Relaxed structures: MgV2O4

One point defect at a time was put into MgV2O4: Mg vacancy (6-fold site); Mg vacancy (4-fold site). The perfect cell has 28 atoms. Its lattice was held, and the atoms relaxed.

MgV2O4 (R3m), spin-polarized, relaxed in PBEsol:
{"group": "R3m", "cell": {"a": 5.845, "c": 14.739}, "sites": [["Mg", "3a", 0, 0, 0.0016], ["Mg", "3a", 0, 0, 0.6234], ["O", "3a", 0, 0, 0.2453], ["O", "3a", 0, 0, 0.7585], ["O", "9b", 0.012, 0.506, 0.7573], ["O", "9b", 0.1797, 0.3594, 0.5799], ["V", "3a", 0, 0, 0.376], ["V", "9b", 0.0084, 0.5042, 0.5019]]}

A neutral Mg vacancy (6-fold site) in MgV2O4 (R3m), 28-atom cell, spin-polarized, relaxed in PBEsol:
27
Lattice="-2.9224 5.0617 0 2.9224 5.0617 0 0 -3.3745 -9.826" pbc="T T T"
Mg -0.002 -0.002 -9.175
O -0.003 3.373 -8.582
O -0.003 -1.832 -8.515
O -1.587 0.913 -8.516
O 1.582 0.914 -8.515
V -1.465 2.528 -7.379
V 1.458 2.53 -7.38
V -0.002 5.062 -7.379
O -0.003 1.647 -6.347
O -1.497 4.236 -6.348
O 1.493 4.237 -6.347
O -0.003 6.748 -6.293
V -0.002 -0.002 -5.616
Mg -0.003 6.748 -4.321
O -0.002 -0.002 -3.673
O -1.416 2.557 -3.473
O 1.411 2.557 -3.473
O -0.002 5.006 -3.473
V -0.003 1.744 -2.549
V -1.413 4.188 -2.548
V 1.409 4.188 -2.549
O -0.002 3.373 -1.375
O -1.527 5.867 -1.314
O 1.522 5.867 -1.314
O -0.002 8.508 -1.314
V -0.003 6.748 -0.692
Mg 2.92 5.06 -0.001

A neutral Mg vacancy (4-fold site) in MgV2O4 (R3m), 28-atom cell, spin-polarized, relaxed in PBEsol:
27
Lattice="-2.9224 5.0617 0 2.9224 5.0617 0 0 -3.3745 -9.826" pbc="T T T"
Mg -0.015 0.006 -9.157
O -0.015 3.378 -8.604
O -0.015 -1.812 -8.521
O -1.589 0.913 -8.519
O 1.558 0.913 -8.519
V -1.498 2.525 -7.39
V 1.468 2.525 -7.39
V -0.015 5.087 -7.391
O -0.015 6.751 -6.423
O -0.015 1.746 -6.229
O -1.431 4.196 -6.226
O 1.401 4.196 -6.226
V -0.015 0.007 -5.489
Mg -0.015 3.38 -4.909
O -0.015 0.007 -3.566
O -1.344 2.611 -3.527
O 1.314 2.611 -3.527
O -0.015 4.91 -3.522
V -0.015 1.786 -2.51
V -1.402 4.177 -2.511
V 1.372 4.177 -2.511
O -0.015 3.38 -1.317
O -1.535 5.875 -1.309
O 1.505 5.875 -1.309
O -0.015 8.505 -1.307
V -0.015 6.751 -0.706
Mg 2.907 5.066 -0.003
